Relaxed structures: La2ScAlO6

Hydrostatic pressure was applied to La2ScAlO6. The atoms and the lattice relaxed at each pressure.

La2ScAlO6 (P4/mmm), at 2 GPa, relaxed in PBE (VASP):
{"group": "P4/mmm", "cell": {"a": 5.521, "c": 3.974}, "sites": [["Al", "1a", 0, 0, 0], ["La", "2e", 0, 0.5, 0.5], ["O", "1b", 0, 0, 0.5], ["O", "1d", 0.5, 0.5, 0.5], ["O", "4j", 0.2385, 0.2385, 0], ["Sc", "1c", 0.5, 0.5, 0]]}

La2ScAlO6 (P4/mmm), at 4 GPa, relaxed in PBE (VASP):
{"group": "P4/mmm", "cell": {"a": 5.501, "c": 3.959}, "sites": [["Al", "1a", 0, 0, 0], ["La", "2e", 0, 0.5, 0.5], ["O", "1b", 0, 0, 0.5], ["O", "1d", 0.5, 0.5, 0.5], ["O", "4j", 0.2385, 0.2385, 0], ["Sc", "1c", 0.5, 0.5, 0]]}

La2ScAlO6 (P4/mmm), at 6 GPa, relaxed in PBE (VASP):
{"group": "P4/mmm", "cell": {"a": 5.483, "c": 3.945}, "sites": [["Al", "1a", 0, 0, 0], ["La", "2e", 0, 0.5, 0.5], ["O", "1b", 0, 0, 0.5], ["O", "1d", 0.5, 0.5, 0.5], ["O", "4j", 0.2385, 0.2385, 0], ["Sc", "1c", 0.5, 0.5, 0]]}

La2ScAlO6 (P4/mmm), at 8 GPa, relaxed in PBE (VASP):
{"group": "P4/mmm", "cell": {"a": 5.466, "c": 3.931}, "sites": [["Al", "1a", 0, 0, 0], ["La", "2e", 0, 0.5, 0.5], ["O", "1b", 0, 0, 0.5], ["O", "1d", 0.5, 0.5, 0.5], ["O", "4j", 0.2385, 0.2385, 0], ["Sc", "1c", 0.5, 0.5, 0]]}
